Relaxed structures: SnGeBi4Te8

In a sheet of SnGeBi4Te8, one Bi atom in 8 (site 2 of 2) was replaced by Zr or Pb. All runs used one cell of 28 atoms, in which the atoms and the in-plane lattice relaxed.

A sheet of SnGeBi4Te8, relaxed in r2SCAN (our DFT code):
28
Lattice="4.3894 7.6136 0 -8.7789 0 0 0 0 24.2922" pbc="T T F"
Te -2.195 3.839 6.573
Te 2.195 3.839 6.573
Te -4.389 7.592 6.609
Te 0 7.592 6.609
Bi -4.389 2.556 8.281
Bi 0 2.556 8.281
Bi -2.195 6.334 8.311
Bi 2.195 6.334 8.311
Te -6.584 1.348 10.357
Te -2.195 1.348 10.357
Te -4.389 5.001 10.417
Te 0 5.001 10.417
Sn -4.389 0 12.146
Sn 0 0 12.146
Ge -2.195 3.807 12.146
Ge 2.195 3.807 12.146
Te -4.389 2.612 13.876
Te 0 2.612 13.876
Te -2.195 6.266 13.936
Te 2.195 6.266 13.936
Bi -6.584 1.279 15.981
Bi -2.195 1.279 15.981
Bi -4.389 5.058 16.011
Bi 0 5.058 16.011
Te -4.389 0.021 17.683
Te 0 0.021 17.683
Te -6.584 3.775 17.72
Te -2.195 3.775 17.72

A sheet of SnGeBi4Te8, relaxed in N12 (VASP):
28
Lattice="4.3519 7.5483 0 -8.7037 0 0 0 0 24.2922" pbc="T T F"
Te -2.176 3.814 6.605
Te 2.176 3.814 6.605
Te -4.352 7.519 6.651
Te 0 7.519 6.651
Bi -4.352 2.536 8.302
Bi 0 2.536 8.302
Bi -2.176 6.279 8.353
Bi 2.176 6.279 8.353
Te -6.528 1.349 10.372
Te -2.176 1.349 10.372
Te -4.352 4.946 10.44
Te 0 4.946 10.44
Sn -4.352 0 12.146
Sn 0 0 12.146
Ge -2.176 3.774 12.146
Ge 2.176 3.774 12.146
Te -4.352 2.602 13.852
Te 0 2.602 13.852
Te -2.176 6.2 13.92
Te 2.176 6.2 13.92
Bi -6.528 1.27 15.939
Bi -2.176 1.27 15.939
Bi -4.352 5.013 15.99
Bi 0 5.013 15.99
Te -4.352 0.029 17.642
Te 0 0.029 17.642
Te -6.528 3.734 17.688
Te -2.176 3.734 17.688

A sheet of SnGeBi4Te8, relaxed in r2SCAN+rVV10 (our DFT code):
28
Lattice="4.3583 7.5585 0 -8.7166 0 0 0 0 24.2922" pbc="T T F"
Te -2.179 3.813 6.575
Te 2.179 3.813 6.575
Te -4.358 7.535 6.615
Te 0 7.535 6.615
Bi -4.358 2.536 8.288
Bi 0 2.536 8.288
Bi -2.179 6.29 8.332
Bi 2.179 6.29 8.332
Te -6.537 1.338 10.363
Te -2.179 1.338 10.363
Te -4.358 4.965 10.425
Te 0 4.965 10.425
Sn -4.358 0 12.146
Sn 0 0 12.146
Ge -2.179 3.779 12.146
Ge 2.179 3.779 12.146
Te -4.358 2.594 13.867
Te 0 2.594 13.867
Te -2.179 6.22 13.929
Te 2.179 6.22 13.929
Bi -6.537 1.269 15.96
Bi -2.179 1.269 15.96
Bi -4.358 5.022 16.004
Bi 0 5.022 16.004
Te -4.358 0.023 17.677
Te 0 0.023 17.677
Te -6.537 3.745 17.718
Te -2.179 3.745 17.718

Zr substituting for Bi (site 2 of 2) in a sheet of SnGeBi4Te8, 1 in 8, relaxed in r2SCAN (our DFT code):
28
Lattice="4.4162 7.589 0 -8.8324 0 0 0 0 24.2922" pbc="T T F"
Te 2.208 3.798 6.53
Te -2.208 3.816 6.589
Te -4.406 7.556 6.583
Te -0.01 7.556 6.583
Bi 2.208 6.324 8.146
Bi -4.417 2.535 8.237
Bi 0.001 2.535 8.237
Bi -2.208 6.315 8.408
Te -6.624 1.325 10.341
Te -2.208 1.342 10.343
Te -4.382 4.993 10.401
Te -0.035 4.993 10.401
Ge -2.208 3.816 11.731
Sn -8.795 0.016 12.158
Sn -4.454 0.016 12.158
Ge -6.624 3.786 12.429
Te -4.606 2.525 14.012
Te 0.19 2.525 14.012
Te 2.208 6.256 13.967
Te -2.208 6.446 14.079
Zr -6.624 1.273 15.784
Bi -4.423 5.047 16.082
Bi 0.007 5.047 16.082
Bi -2.208 1.22 16.203
Te -8.631 0.095 17.604
Te -4.617 0.095 17.604
Te -6.624 3.615 17.608
Te -2.208 3.79 17.779

Zr substituting for Bi (site 2 of 2) in a sheet of SnGeBi4Te8, 1 in 8, relaxed in PBEsol (our DFT code):
28
Lattice="4.342 7.4922 0 -8.6839 0 0 0 0 24.2922" pbc="T T F"
Te -2.171 3.787 6.648
Te 2.171 3.781 6.609
Te -4.338 7.44 6.67
Te -0.004 7.44 6.67
Bi -4.351 2.502 8.314
Bi 0.009 2.502 8.314
Bi 2.171 6.234 8.32
Bi -2.171 6.225 8.451
Te -6.513 1.339 10.392
Te -2.171 1.336 10.393
Te -4.34 4.908 10.467
Te -0.002 4.908 10.467
Ge -2.171 3.756 11.915
Sn -8.677 0.003 12.169
Sn -4.349 0.003 12.169
Ge -6.513 3.73 12.237
Te -4.49 2.513 13.945
Te 0.149 2.513 13.945
Te 2.171 6.165 13.939
Te -2.171 6.329 14.032
Zr -6.513 1.271 15.7
Bi -2.171 1.233 16.002
Bi -4.347 4.984 16.036
Bi 0.005 4.984 16.036
Te -8.491 0.136 17.495
Te -4.535 0.136 17.495
Te -6.513 3.52 17.544
Te -2.171 3.722 17.718

Zr substituting for Bi (site 2 of 2) in a sheet of SnGeBi4Te8, 1 in 8, relaxed in N12 (VASP):
28
Lattice="4.3783 7.4872 0 -8.7565 0 0 0 0 24.2922" pbc="T T F"
Te -6.567 3.719 6.533
Te -2.189 3.765 6.61
Te -4.344 7.424 6.606
Te -0.034 7.424 6.606
Bi -4.374 2.489 8.238
Bi -0.004 2.489 8.238
Bi 2.189 6.218 8.153
Bi -2.189 6.219 8.46
Te -2.189 1.312 10.339
Te -6.567 1.317 10.365
Te -4.37 4.91 10.414
Te -0.008 4.91 10.414
Ge -2.189 3.763 11.701
Sn -8.705 0.021 12.158
Sn -4.43 0.021 12.158
Ge 2.189 3.745 12.462
Te -4.554 2.504 13.999
Te 0.176 2.504 13.999
Te 2.189 6.172 13.985
Te -2.189 6.357 14.073
Zr -6.567 1.277 15.666
Bi -4.399 5 16.105
Bi 0.02 5 16.105
Bi -2.189 1.215 16.214
Te -8.506 0.141 17.564
Te -4.629 0.141 17.564
Te -6.567 3.52 17.575
Te -2.189 3.759 17.788

Zr substituting for Bi (site 2 of 2) in a sheet of SnGeBi4Te8, 1 in 8, relaxed in r2SCAN+rVV10 (our DFT code):
28
Lattice="4.3739 7.54 0 -8.7477 0 0 0 0 24.2922" pbc="T T F"
Te 2.187 3.788 6.547
Te -2.187 3.802 6.602
Te -4.365 7.506 6.604
Te -0.009 7.506 6.604
Bi 2.187 6.279 8.202
Bi -4.38 2.52 8.268
Bi 0.006 2.52 8.268
Bi -2.187 6.271 8.417
Te -6.561 1.334 10.363
Te -2.187 1.334 10.362
Te -4.357 4.955 10.428
Te -0.017 4.955 10.428
Ge -2.187 3.784 11.793
Sn -8.725 0.01 12.169
Sn -4.397 0.01 12.169
Ge -6.561 3.753 12.342
Te -4.544 2.513 13.985
Te 0.17 2.513 13.985
Te 2.187 6.216 13.952
Te -2.187 6.389 14.06
Zr -6.561 1.268 15.773
Bi -2.187 1.225 16.119
Bi -4.379 5.012 16.065
Bi 0.005 5.012 16.065
Te -8.563 0.103 17.577
Te -4.559 0.103 17.577
Te -6.561 3.581 17.6
Te -2.187 3.758 17.766

Zr substituting for Bi (site 2 of 2) in a sheet of SnGeBi4Te8, 1 in 8, relaxed in HSE06 (our DFT code):
28
Lattice="4.4066 7.5681 0 -8.8131 0 0 0 0 24.2922" pbc="T T F"
Te -2.203 3.808 6.642
Te 2.203 3.787 6.56
Te -4.394 7.529 6.624
Te -0.012 7.529 6.624
Bi 2.203 6.294 8.164
Bi -4.407 2.517 8.252
Bi 0 2.517 8.252
Bi -2.203 6.296 8.453
Te -2.203 1.342 10.338
Te -6.61 1.326 10.361
Te -4.375 4.975 10.408
Te -0.032 4.975 10.408
Ge -2.203 3.797 11.748
Sn -8.778 0.015 12.155
Sn -4.442 0.015 12.155
Ge 2.203 3.783 12.445
Te -4.583 2.524 14.013
Te 0.177 2.524 14.013
Te 2.203 6.232 13.974
Te -2.203 6.417 14.063
Zr -6.61 1.253 15.723
Bi -4.421 5.05 16.071
Bi 0.014 5.05 16.071
Bi -2.203 1.239 16.161
Te -8.609 0.111 17.557
Te -4.611 0.111 17.557
Te -6.61 3.592 17.562
Te -2.203 3.778 17.737

Pb substituting for Bi (site 2 of 2) in a sheet of SnGeBi4Te8, 1 in 8, relaxed in r2SCAN (our DFT code):
28
Lattice="4.3685 7.6245 0 -8.7371 0 0 0 0 24.2922" pbc="T T F"
Te -4.37 0.016 6.583
Te 0.002 0.016 6.583
Te -2.184 3.905 6.555
Te 2.184 3.895 6.557
Bi -4.375 2.578 8.227
Bi 0.007 2.578 8.227
Bi -2.184 6.384 8.302
Bi 2.184 6.38 8.378
Te -2.184 1.334 10.341
Te -6.553 1.378 10.379
Te -4.387 5.061 10.38
Te 0.018 5.061 10.38
Ge -6.553 3.801 12.147
Sn 0.006 7.616 12.135
Sn 4.362 7.616 12.135
Ge -2.184 3.794 12.241
Te -4.34 2.629 13.805
Te -0.029 2.629 13.805
Te -2.184 6.219 13.842
Te 2.184 6.273 13.915
Pb -6.553 1.226 15.976
Bi -2.184 1.195 16.044
Bi -4.392 5.047 16.095
Bi 0.023 5.047 16.095
Te -2.184 3.735 17.745
Te -6.553 3.779 17.749
Te 0.038 7.588 17.735
Te 4.33 7.588 17.735

Pb substituting for Bi (site 2 of 2) in a sheet of SnGeBi4Te8, 1 in 8, relaxed in PBEsol (our DFT code):
28
Lattice="4.3098 7.519 0 -8.6195 0 0 0 0 24.2922" pbc="T T F"
Te 2.155 3.842 6.593
Te -2.155 3.851 6.597
Te -4.309 7.512 6.634
Te -0.001 7.512 6.634
Bi -4.314 2.538 8.277
Bi 0.004 2.538 8.277
Bi -2.155 6.288 8.387
Bi 2.155 6.285 8.417
Te -2.155 1.328 10.369
Te -6.465 1.359 10.389
Te -4.319 4.962 10.421
Te 0.01 4.962 10.421
Sn -8.618 0 12.156
Sn -4.311 0 12.156
Ge -6.465 3.754 12.155
Ge -2.155 3.752 12.179
Te -4.281 2.604 13.801
Te -0.029 2.604 13.801
Te -2.155 6.122 13.852
Te 2.155 6.172 13.899
Pb -6.465 1.218 15.888
Bi -2.155 1.208 15.95
Bi -4.329 4.986 16.047
Bi 0.019 4.986 16.047
Te -6.465 3.703 17.702
Te -2.155 3.682 17.702
Te 0.031 7.509 17.67
Te 4.279 7.509 17.67

Pb substituting for Bi (site 2 of 2) in a sheet of SnGeBi4Te8, 1 in 8, relaxed in N12 (VASP):
28
Lattice="4.3335 7.554 0 -8.6671 0 0 0 0 24.2922" pbc="T T F"
Te -4.333 0.003 6.621
Te 0 0.003 6.621
Te -2.167 3.883 6.587
Te 2.167 3.869 6.582
Bi -4.342 2.557 8.243
Bi 0.009 2.557 8.243
Bi -2.167 6.334 8.337
Bi 2.167 6.317 8.421
Te -2.167 1.328 10.348
Te -6.5 1.381 10.396
Te -4.356 5.001 10.406
Te 0.022 5.001 10.406
Ge 2.167 3.782 12.141
Sn 0.008 7.549 12.135
Sn 4.326 7.549 12.135
Ge -2.167 3.747 12.236
Te -4.302 2.62 13.785
Te -0.031 2.62 13.785
Te -2.167 6.138 13.822
Te 2.167 6.2 13.901
Pb -6.5 1.206 15.956
Bi -2.167 1.19 16.004
Bi -4.357 5.001 16.071
Bi 0.023 5.001 16.071
Te -6.5 3.735 17.719
Te -2.167 3.693 17.713
Te 0.044 7.523 17.703
Te 4.29 7.523 17.703

Pb substituting for Bi (site 2 of 2) in a sheet of SnGeBi4Te8, 1 in 8, relaxed in r2SCAN+rVV10 (our DFT code):
28
Lattice="4.3345 7.568 0 -8.6689 0 0 0 0 24.2922" pbc="T T F"
Te -4.336 0.01 6.59
Te 0.001 0.01 6.59
Te -2.167 3.874 6.558
Te 2.167 3.868 6.556
Bi -4.34 2.56 8.24
Bi 0.005 2.56 8.24
Bi -2.167 6.334 8.333
Bi 2.167 6.334 8.38
Te -2.167 1.331 10.35
Te -6.502 1.361 10.383
Te -4.346 5.013 10.393
Te 0.012 5.013 10.393
Sn 0.004 7.564 12.141
Sn 4.331 7.564 12.141
Ge -6.502 3.773 12.163
Ge -2.167 3.775 12.211
Te -4.307 2.608 13.804
Te -0.028 2.608 13.804
Te -2.167 6.175 13.843
Te 2.167 6.221 13.908
Pb -6.502 1.222 15.943
Bi -2.167 1.195 16.023
Bi -4.356 5.012 16.084
Bi 0.021 5.012 16.084
Te -6.502 3.742 17.744
Te -2.167 3.707 17.744
Te 0.031 7.538 17.724
Te 4.303 7.538 17.724
